Relaxed structures: IrPtO4

Biaxial strain was applied to IrPtO4 in the (0001) plane. Positive strain is tensile. The atoms and the rest of the lattice relaxed, so that the only stress is the imposed one.

IrPtO4 (P-3m1), -1.6% biaxial strain in the (0001) plane, relaxed in PBE+D3(BJ) (VASP):
{"group": "P-3m1", "cell": {"a": 3.094, "c": 8.518}, "sites": [["Ir", "1b", 0, 0, 0.5], ["O", "2d", "1/3", "2/3", 0.3905], ["O", "2d", "1/3", "2/3", 0.8857], ["Pt", "1a", 0, 0, 0]]}

IrPtO4 (P-3m1), -0.8% biaxial strain in the (0001) plane, relaxed in PBE+D3(BJ) (VASP):
{"group": "P-3m1", "cell": {"a": 3.119, "c": 8.443}, "sites": [["Ir", "1b", 0, 0, 0.5], ["O", "2d", "1/3", "2/3", 0.3915], ["O", "2d", "1/3", "2/3", 0.8867], ["Pt", "1a", 0, 0, 0]]}

IrPtO4 (P-3m1), +0.8% biaxial strain in the (0001) plane, relaxed in PBE+D3(BJ) (VASP):
{"group": "P-3m1", "cell": {"a": 3.17, "c": 8.292}, "sites": [["Ir", "1b", 0, 0, 0.5], ["O", "2d", "1/3", "2/3", 0.3936], ["O", "2d", "1/3", "2/3", 0.8885], ["Pt", "1a", 0, 0, 0]]}

IrPtO4 (P-3m1), +1.6% biaxial strain in the (0001) plane, relaxed in PBE+D3(BJ) (VASP):
{"group": "P-3m1", "cell": {"a": 3.195, "c": 8.212}, "sites": [["Ir", "1b", 0, 0, 0.5], ["O", "2d", "1/3", "2/3", 0.3946], ["O", "2d", "1/3", "2/3", 0.8893], ["Pt", "1a", 0, 0, 0]]}

IrPtO4 (P-3m1), +1.6% biaxial strain in the (0001) plane, other dimensions held, relaxed in PBE+D3(BJ) (VASP):
{"group": "P-3m1", "cell": {"a": 3.195, "c": 8.365}, "sites": [["Ir", "1b", 0, 0, 0.5], ["O", "2d", "1/3", "2/3", 0.3963], ["O", "2d", "1/3", "2/3", 0.891], ["Pt", "1a", 0, 0, 0]]}
